Relaxed structures: InVO4

One point defect at a time was put into InVO4: V vacancy; In-on-V antisite. The perfect cell has 24 atoms. Its lattice was held, and the atoms relaxed.

InVO4 (Pnc2), relaxed in PBEsol (Quantum ESPRESSO):
{"group": "Pnc2", "cell": {"a": 4.99, "b": 4.638, "c": 5.845}, "sites": [["In", "2a", 0, 0, 0.9982], ["O", "4c", 0.2038, 0.1988, 0.2881], ["O", "4c", 0.3527, 0.7419, 0.0568], ["V", "2b", 0.5, 0, 0.3757]]}

A neutral V vacancy in InVO4 (Pnc2), 24-atom cell, spin-polarized, relaxed in PBEsol (Quantum ESPRESSO):
23
Lattice="-4.9896 4.6378 0 4.9896 4.6378 0 0 -4.6378 -5.8448" pbc="T T T"
In 0.022 -4.599 -5.843
In -0.022 -0.039 -5.843
O -1.553 1.395 -5.734
O 1.553 3.242 -5.734
O 1.807 -1.153 -5.38
O 3.182 1.153 -5.38
O -1.019 -1.078 -4.292
O -3.97 1.078 -4.292
O 0.926 0.858 -4.122
O -0.926 3.78 -4.122
V 2.495 0 -3.639
In 0 2.319 -2.986
In 0 -2.319 -2.944
O 3.202 1.143 -2.611
O -3.202 3.495 -2.611
O -1.672 1.236 -2.254
O 1.672 3.401 -2.254
O 3.966 3.443 -1.37
O 1.024 5.832 -1.37
O 1.035 1.451 -1.209
O -1.035 3.187 -1.209
V -2.461 2.171 -0.746
V 2.461 2.467 -0.746

A neutral V vacancy in InVO4 (Pnc2), 24-atom cell, spin-polarized, relaxed in r2SCAN (VASP):
23
Lattice="-5.0007 4.6692 0 5.0007 4.6692 0 0 -4.6692 -5.8662" pbc="T T T"
O -3.431 -1.363 -5.743
O -1.569 1.363 -5.743
O 1.796 -1.205 -5.4
O 3.204 1.205 -5.4
O -1.019 -1.066 -4.278
O -3.982 1.066 -4.278
O 0.942 0.857 -4.162
O -0.942 3.812 -4.162
V 2.5 0 -3.659
In 0 2.335 -3.06
In 0 -2.335 -2.934
O 3.219 1.141 -2.626
O -3.219 3.528 -2.626
O -1.626 1.217 -2.224
O 1.626 3.453 -2.224
O 3.966 3.433 -1.354
O 1.035 5.906 -1.354
O 1.041 1.47 -1.243
O -1.041 3.199 -1.243
V -2.477 2.223 -0.737
V 2.477 2.446 -0.737
In 0.01 0.064 -0.024
In -0.01 4.605 -0.024

A neutral In-on-V antisite in InVO4 (Pnc2), 24-atom cell, spin-polarized, relaxed in PBEsol (Quantum ESPRESSO):
24
Lattice="-4.9896 4.6378 0 4.9896 4.6378 0 0 -4.6378 -5.8448" pbc="T T T"
O -3.294 -1.259 -5.603
O -1.695 1.259 -5.603
O 1.81 -1.171 -5.449
O 3.18 1.171 -5.449
O -0.783 -0.976 -4.256
O -4.207 0.976 -4.256
O 0.992 0.941 -4.147
O -0.992 3.697 -4.147
In -2.495 0 -3.768
V 2.495 0 -3.652
In 0 -2.319 -2.924
In 0 2.319 -2.88
O 3.225 1.095 -2.596
O -3.225 3.543 -2.596
O -1.709 1.3 -2.355
O 1.709 3.337 -2.355
O 3.942 3.287 -1.32
O 1.047 5.989 -1.32
O 0.999 1.343 -1.177
O -0.999 3.295 -1.177
V -2.409 2.271 -0.761
V 2.409 2.367 -0.761
In 4.929 4.591 -0.049
In 0.06 4.685 -0.049

A neutral In-on-V antisite in InVO4 (Pnc2), 24-atom cell, spin-polarized, relaxed in r2SCAN (VASP):
24
Lattice="-5.0007 4.6692 0 5.0007 4.6692 0 0 -4.6692 -5.8662" pbc="T T T"
O -3.248 -1.266 -5.586
O -1.752 1.266 -5.586
O 1.81 -1.156 -5.464
O 3.19 1.156 -5.464
O -0.665 -0.884 -4.211
O -4.335 0.884 -4.211
O 0.901 0.886 -4.166
O -0.901 3.783 -4.166
In -2.5 0 -3.753
V 2.5 0 -3.724
In 0 2.335 -2.861
In 0 7.004 -2.892
O 3.206 1.108 -2.681
O -3.206 3.561 -2.681
O -1.708 1.316 -2.373
O 1.708 3.353 -2.373
O 3.962 3.273 -1.306
O 1.039 6.066 -1.306
O 1.022 1.358 -1.161
O -1.022 3.311 -1.161
V -2.414 2.251 -0.761
V 2.414 2.418 -0.761
In -0.016 -0.073 -0.128
In 0.016 4.742 -0.128
